Relaxed structures: BaPd2Al5

Films of BaPd2Al5 with (010) faces were cut to different thicknesses. Each has the bulk's composition, and bare surfaces. Indices refer to the conventional cell of the ordered crystal (Immm). The in-plane lattice was held at the bulk's, and all atoms relaxed.

The (010) surface of BaPd2Al5 (Immm), 7.3 Å film, relaxed in r2SCAN:
16
Lattice="10.2684 0 0 0 4.2069 0 0 0 19.3983" pbc="T T F"
Al 1.391 2.103 6.677
Al 8.877 2.103 6.677
Ba 5.134 2.103 7.473
Al 0 0 7.809
Pd 2.381 0 7.853
Pd 7.887 0 7.853
Al 1.611 2.103 9.341
Al 8.657 2.103 9.341
Al 3.523 0 10.057
Al 6.745 0 10.057
Pd 2.753 2.103 11.545
Pd 7.516 2.103 11.545
Al 5.134 2.103 11.59
Ba 0 0 11.925
Al 3.743 0 12.721
Al 6.525 0 12.721

The (010) surface of BaPd2Al5 (Immm), 7.3 Å film, relaxed in PBEsol:
16
Lattice="10.1868 0 0 0 4.1742 0 0 0 19.3983" pbc="T T F"
Al 1.387 2.087 6.706
Al 8.799 2.087 6.706
Ba 5.093 2.087 7.448
Pd 2.377 0 7.838
Pd 7.81 0 7.838
Al 0 0 8.099
Al 1.502 2.087 9.4
Al 8.684 2.087 9.4
Al 3.591 0 9.998
Al 6.596 0 9.998
Al 5.093 2.087 11.299
Pd 2.716 2.087 11.56
Pd 7.47 2.087 11.56
Ba 0 0 11.95
Al 3.706 0 12.693
Al 6.481 0 12.693

The (010) surface of BaPd2Al5 (Immm), 14.6 Å film, relaxed in r2SCAN:
32
Lattice="10.2684 0 0 0 4.2069 0 0 0 26.7025" pbc="T T F"
Al 1.413 2.103 6.694
Al 8.856 2.103 6.694
Al 0 0 7.531
Ba 5.134 2.103 7.49
Pd 2.383 0 7.888
Pd 7.886 0 7.888
Al 2.026 2.103 9.26
Al 8.242 2.103 9.26
Al 3.688 0 10.125
Al 6.58 0 10.125
Ba 0 0 11.398
Al 5.134 2.103 11.539
Pd 2.772 2.103 11.583
Pd 7.497 2.103 11.583
Al 3.556 0 12.89
Al 6.712 0 12.89
Al 1.578 2.103 13.813
Al 8.691 2.103 13.813
Pd 2.362 0 15.12
Pd 7.906 0 15.12
Al 0 0 15.164
Ba 5.134 2.103 15.304
Al 1.446 2.103 16.578
Al 8.822 2.103 16.578
Al 3.108 0 17.443
Al 7.161 0 17.443
Pd 2.751 2.103 18.815
Pd 7.517 2.103 18.815
Ba 0 0 19.213
Al 5.134 2.103 19.171
Al 3.722 0 20.008
Al 6.547 0 20.008

The (010) surface of BaPd2Al5 (Immm), 14.6 Å film, relaxed in PBEsol:
32
Lattice="10.1868 0 0 0 4.1742 0 0 0 26.7025" pbc="T T F"
Al 1.426 2.087 6.666
Al 8.761 2.087 6.666
Ba 5.093 2.087 7.647
Al 0 0 7.723
Pd 2.384 0 7.883
Pd 7.803 0 7.883
Al 1.795 2.087 9.29
Al 8.392 2.087 9.29
Al 3.603 0 10.124
Al 6.583 0 10.124
Ba 0 0 11.495
Al 5.093 2.087 11.506
Pd 2.729 2.087 11.564
Pd 7.458 2.087 11.564
Al 3.514 0 12.888
Al 6.673 0 12.888
Al 1.579 2.087 13.814
Al 8.607 2.087 13.814
Pd 2.365 0 15.138
Pd 7.822 0 15.138
Al 0 0 15.197
Ba 5.093 2.087 15.208
Al 1.49 2.087 16.579
Al 8.697 2.087 16.579
Al 3.299 0 17.413
Al 6.888 0 17.413
Pd 2.71 2.087 18.819
Pd 7.477 2.087 18.819
Al 5.093 2.087 18.98
Ba 0 0 19.055
Al 3.668 0 20.037
Al 6.519 0 20.037

The (010) surface of BaPd2Al5 (Immm), 18.3 Å film, relaxed in r2SCAN:
40
Lattice="10.2684 0 0 0 4.2069 0 0 0 30.3546" pbc="T T F"
Al 1.413 2.103 6.684
Al 8.855 2.103 6.684
Al 0 0 7.531
Ba 5.134 2.103 7.469
Pd 2.388 0 7.872
Pd 7.88 0 7.872
Al 2.042 2.103 9.247
Al 8.227 2.103 9.247
Al 3.689 0 10.115
Al 6.579 0 10.115
Ba 0 0 11.352
Al 5.134 2.103 11.52
Pd 2.769 2.103 11.577
Pd 7.5 2.103 11.577
Al 3.462 0 12.882
Al 6.807 0 12.882
Al 1.555 2.103 13.809
Al 8.713 2.103 13.809
Al 0 0 15.177
Pd 2.375 0 15.177
Pd 7.893 0 15.177
Ba 5.134 2.103 15.177
Al 1.555 2.103 16.546
Al 8.713 2.103 16.546
Al 3.462 0 17.472
Al 6.807 0 17.472
Pd 2.769 2.103 18.777
Al 5.134 2.103 18.834
Pd 7.5 2.103 18.777
Ba 0 0 19.002
Al 3.689 0 20.239
Al 6.579 0 20.239
Al 2.042 2.103 21.108
Al 8.227 2.103 21.108
Pd 2.388 0 22.483
Pd 7.88 0 22.483
Al 0 0 22.824
Ba 5.134 2.103 22.885
Al 1.413 2.103 23.67
Al 8.855 2.103 23.67

The (010) surface of BaPd2Al5 (Immm), 18.3 Å film, relaxed in PBEsol:
40
Lattice="10.1868 0 0 0 4.1742 0 0 0 30.3546" pbc="T T F"
Al 1.43 2.087 6.665
Al 8.757 2.087 6.665
Al 0 0 7.711
Ba 5.093 2.087 7.67
Pd 2.383 0 7.885
Pd 7.804 0 7.885
Al 1.784 2.087 9.292
Al 8.403 2.087 9.292
Al 3.596 0 10.13
Al 6.59 0 10.13
Ba 0 0 11.486
Al 5.093 2.087 11.527
Pd 2.729 2.087 11.562
Pd 7.458 2.087 11.562
Al 3.482 0 12.899
Al 6.705 0 12.899
Al 1.581 2.087 13.812
Al 8.605 2.087 13.812
Al 0 0 15.177
Pd 2.375 0 15.177
Pd 7.811 0 15.177
Ba 5.093 2.087 15.177
Al 1.581 2.087 16.543
Al 8.605 2.087 16.543
Al 3.482 0 17.455
Al 6.705 0 17.455
Pd 2.729 2.087 18.793
Al 5.093 2.087 18.828
Pd 7.458 2.087 18.793
Ba 0 0 18.869
Al 3.596 0 20.224
Al 6.59 0 20.224
Al 1.784 2.087 21.063
Al 8.403 2.087 21.063
Pd 2.383 0 22.469
Pd 7.804 0 22.469
Al 0 0 22.644
Ba 5.093 2.087 22.684
Al 1.43 2.087 23.69
Al 8.757 2.087 23.69
